Relaxed structures: Ba3V2O8

The amount of Sr in Ba3V2O8 was varied, by putting it in place of one Ba atom (10-fold site) in cells of 52 and 26 atoms. In each cell the atoms and the lattice relaxed.

Ba3V2O8 (R-3m), relaxed in r2SCAN+SOC:
{"group": "R-3m", "cell": {"a": 5.79, "c": 21.348}, "sites": [["Ba", "3a", 0, 0, 0], ["Ba", "6c", 0, 0, 0.2051], ["O", "6c", 0, 0, 0.3276], ["O", "18h", 0.0113, 0.5057, 0.2324], ["V", "6c", 0, 0, 0.4072]]}

Sr substituting for Ba (10-fold site) in Ba3V2O8 (R-3m), 8.33% Sr, relaxed in HSE06:
{"group": "R3m", "cell": {"a": 11.584, "c": 21.144}, "sites": [["Ba", "3a", 0, 0, 0.0004], ["Ba", "3a", 0, 0, 0.7948], ["Ba", "9b", 0.0001, 0.5001, 0.7952], ["Ba", "9b", 0.002, 0.501, 0.9998], ["Ba", "9b", 0.1671, 0.3341, 0.5386], ["O", "3a", 0, 0, 0.3241], ["O", "3a", 0, 0, 0.6722], ["O", "9b", 0.0796, 0.1592, 0.4321], ["O", "9b", 0.0877, 0.1753, 0.8994], ["O", "9b", 0.1601, 0.0801, 0.566], ["O", "9b", 0.1685, 0.337, 0.0054], ["O", "9b", 0.1705, 0.341, 0.662], ["O", "9b", 0.1715, 0.0857, 0.1038], ["O", "18c", 0.0072, 0.2543, 0.7674], ["O", "18c", 0.0884, 0.4164, 0.8988], ["Sr", "3a", 0, 0, 0.2052], ["V", "3a", 0, 0, 0.4041], ["V", "3a", 0, 0, 0.5928], ["V", "9b", 0.1681, 0.3362, 0.7415], ["V", "9b", 0.1681, 0.3362, 0.9259]]}

Sr substituting for Ba (10-fold site) in Ba3V2O8 (R-3m), 8.33% Sr, relaxed in PBEsol:
{"group": "R3m", "cell": {"a": 11.446, "c": 21.051}, "sites": [["Ba", "3a", 0, 0, 0.0004], ["Ba", "3a", 0, 0, 0.795], ["Ba", "9b", 0.0022, 0.5011, 0.9997], ["Ba", "9b", 0.1669, 0.3338, 0.1286], ["Ba", "9b", 0.1671, 0.3341, 0.5384], ["O", "3a", 0, 0, 0.3232], ["O", "3a", 0, 0, 0.6732], ["O", "9b", 0.0809, 0.1618, 0.433], ["O", "9b", 0.0863, 0.1726, 0.8988], ["O", "9b", 0.1628, 0.0814, 0.5654], ["O", "9b", 0.1689, 0.0844, 0.1048], ["O", "9b", 0.1689, 0.3378, 0.0063], ["O", "9b", 0.1711, 0.3422, 0.6611], ["O", "18c", 0.0045, 0.2528, 0.768], ["O", "18c", 0.087, 0.4176, 0.898], ["Sr", "3a", 0, 0, 0.2046], ["V", "3a", 0, 0, 0.4043], ["V", "3a", 0, 0, 0.5927], ["V", "9b", 0.1682, 0.3363, 0.9257], ["V", "9b", 0.1682, 0.3364, 0.7417]]}

Sr substituting for Ba (10-fold site) in Ba3V2O8 (R-3m), 8.33% Sr, relaxed in r2SCAN:
{"group": "R3m", "cell": {"a": 11.551, "c": 21.236}, "sites": [["Ba", "3a", 0, 0, 0.0004], ["Ba", "3a", 0, 0, 0.7949], ["Ba", "9b", 0.0019, 0.501, 0.9998], ["Ba", "9b", 0.1668, 0.3335, 0.1285], ["Ba", "9b", 0.167, 0.334, 0.5386], ["O", "3a", 0, 0, 0.3238], ["O", "3a", 0, 0, 0.6725], ["O", "9b", 0.0802, 0.1604, 0.4327], ["O", "9b", 0.0871, 0.1743, 0.899], ["O", "9b", 0.1614, 0.0807, 0.5656], ["O", "9b", 0.1689, 0.3377, 0.0055], ["O", "9b", 0.1702, 0.0851, 0.1044], ["O", "9b", 0.1707, 0.3413, 0.6618], ["O", "18c", 0.006, 0.2536, 0.7678], ["O", "18c", 0.0881, 0.4174, 0.8983], ["Sr", "3a", 0, 0, 0.2049], ["V", "3a", 0, 0, 0.4043], ["V", "3a", 0, 0, 0.5927], ["V", "9b", 0.1681, 0.3363, 0.7417], ["V", "9b", 0.1683, 0.3366, 0.9257]]}

Sr substituting for Ba (10-fold site) in Ba3V2O8 (R-3m), 8.33% Sr, relaxed in r2SCAN+SOC:
{"group": "R3m", "cell": {"a": 11.55, "c": 21.236}, "sites": [["Ba", "3a", 0, 0, 0.0004], ["Ba", "3a", 0, 0, 0.7949], ["Ba", "9b", 0.0019, 0.501, 0.9998], ["Ba", "9b", 0.1668, 0.3335, 0.1285], ["Ba", "9b", 0.167, 0.334, 0.5386], ["O", "3a", 0, 0, 0.3238], ["O", "3a", 0, 0, 0.6725], ["O", "9b", 0.0802, 0.1604, 0.4327], ["O", "9b", 0.0871, 0.1743, 0.899], ["O", "9b", 0.1614, 0.0807, 0.5656], ["O", "9b", 0.1688, 0.3376, 0.0055], ["O", "9b", 0.1702, 0.0851, 0.1044], ["O", "9b", 0.1708, 0.3415, 0.6618], ["O", "18c", 0.006, 0.2536, 0.7678], ["O", "18c", 0.0881, 0.4174, 0.8983], ["Sr", "3a", 0, 0, 0.2049], ["V", "3a", 0, 0, 0.4043], ["V", "3a", 0, 0, 0.5927], ["V", "9b", 0.1682, 0.3363, 0.7417], ["V", "9b", 0.1683, 0.3366, 0.9257]]}

Sr substituting for Ba (10-fold site) in Ba3V2O8 (R-3m), 16.7% Sr, relaxed in HSE06:
26
Lattice="2.8886 -5.0033 0 -5.7773 0 0 0 -3.3355 -14.0276" pbc="T T T"
Ba 0 -3.336 -13.988
O 0 -6.671 -13.895
V -2.889 -5.003 -12.397
O -2.889 -6.614 -11.83
O -4.284 -4.198 -11.83
O -1.494 -4.198 -11.83
Ba 0 -6.671 -11.289
Sr 0 -3.336 -9.72
O -1.496 -5.807 -9.158
O 1.496 -5.807 -9.158
O -2.889 -3.395 -9.158
V -2.889 -5.003 -8.595
O 0 -3.336 -7.227
Ba 0 -6.671 -7.057
O -2.889 -5.003 -6.915
V 0 -3.336 -5.534
O 0 -4.932 -4.941
O -4.395 -2.537 -4.941
O -1.382 -2.537 -4.941
Ba -2.889 -5.003 -4.337
Ba -2.889 -1.668 -2.69
O -1.391 -4.139 -2.114
O 1.391 -4.139 -2.114
O 0 -1.729 -2.114
V 0 -3.336 -1.546
O -2.889 -1.668 -0.053

Sr substituting for Ba (10-fold site) in Ba3V2O8 (R-3m), 16.7% Sr, relaxed in PBEsol:
26
Lattice="2.8546 -4.9443 0 -5.7092 0 0 0 -3.2962 -13.9697" pbc="T T T"
Ba 0 -3.296 -13.932
O 0 -6.592 -13.819
V -2.855 -4.944 -12.344
O -2.855 -6.562 -11.766
O -4.255 -4.136 -11.766
O -1.454 -4.136 -11.766
Ba 0 -6.592 -11.245
Sr 0 -3.296 -9.685
O -1.456 -5.752 -9.134
O 1.456 -5.752 -9.134
O -2.855 -3.329 -9.134
V -2.855 -4.944 -8.564
O 0 -3.296 -7.214
Ba 0 -6.592 -7.027
O -2.855 -4.944 -6.868
V 0 -3.296 -5.506
O 0 -4.899 -4.903
O -4.321 -2.495 -4.903
O -1.388 -2.495 -4.903
Ba -2.855 -4.944 -4.315
Ba -2.855 -1.648 -2.685
O -1.398 -4.103 -2.119
O 1.398 -4.103 -2.119
O 0 -1.682 -2.119
V 0 -3.296 -1.544
O -2.855 -1.648 -0.074

Sr substituting for Ba (10-fold site) in Ba3V2O8 (R-3m), 16.7% Sr, relaxed in r2SCAN:
26
Lattice="2.8801 -4.9886 0 -5.7603 0 0 0 -3.3257 -14.089" pbc="T T T"
O 0 -6.651 -13.952
Ba 0 -3.326 -14.049
V -2.88 -4.989 -12.445
O -2.88 -6.607 -11.868
O -4.282 -4.179 -11.868
O -1.478 -4.179 -11.868
Ba 0 -6.651 -11.342
Sr 0 -3.326 -9.766
O -1.481 -5.796 -9.209
O 1.481 -5.796 -9.209
O -2.88 -3.373 -9.209
V -2.88 -4.989 -8.638
O 0 -3.326 -7.264
Ba 0 -6.651 -7.089
O -2.88 -4.989 -6.942
V 0 -3.326 -5.555
O 0 -4.929 -4.953
O -4.372 -2.524 -4.953
O -1.389 -2.524 -4.953
Ba -2.88 -4.989 -4.356
Ba -2.88 -1.663 -2.705
O -1.398 -4.133 -2.133
O 1.398 -4.133 -2.133
O 0 -1.711 -2.133
V 0 -3.326 -1.557
O -2.88 -1.663 -0.055

Sr substituting for Ba (10-fold site) in Ba3V2O8 (R-3m), 16.7% Sr, relaxed in r2SCAN+SOC:
26
Lattice="2.8799 -4.9882 0 -5.7598 0 0 0 -3.3254 -14.0885" pbc="T T T"
O 0 -6.651 -13.951
Ba 0 -3.325 -14.048
V -2.88 -4.988 -12.444
O -2.88 -6.607 -11.868
O -4.282 -4.179 -11.868
O -1.478 -4.179 -11.868
Ba 0 -6.651 -11.342
Sr 0 -3.325 -9.764
O -1.481 -5.796 -9.208
O 1.481 -5.796 -9.208
O -2.88 -3.373 -9.208
V -2.88 -4.988 -8.638
O 0 -3.325 -7.264
Ba 0 -6.651 -7.089
O -2.88 -4.988 -6.941
V 0 -3.325 -5.555
O 0 -4.929 -4.953
O -4.371 -2.524 -4.953
O -1.389 -2.524 -4.953
Ba -2.88 -4.988 -4.356
Ba -2.88 -1.663 -2.704
O -1.398 -4.133 -2.132
O 1.398 -4.133 -2.132
O 0 -1.711 -2.132
V 0 -3.325 -1.557
O -2.88 -1.663 -0.055
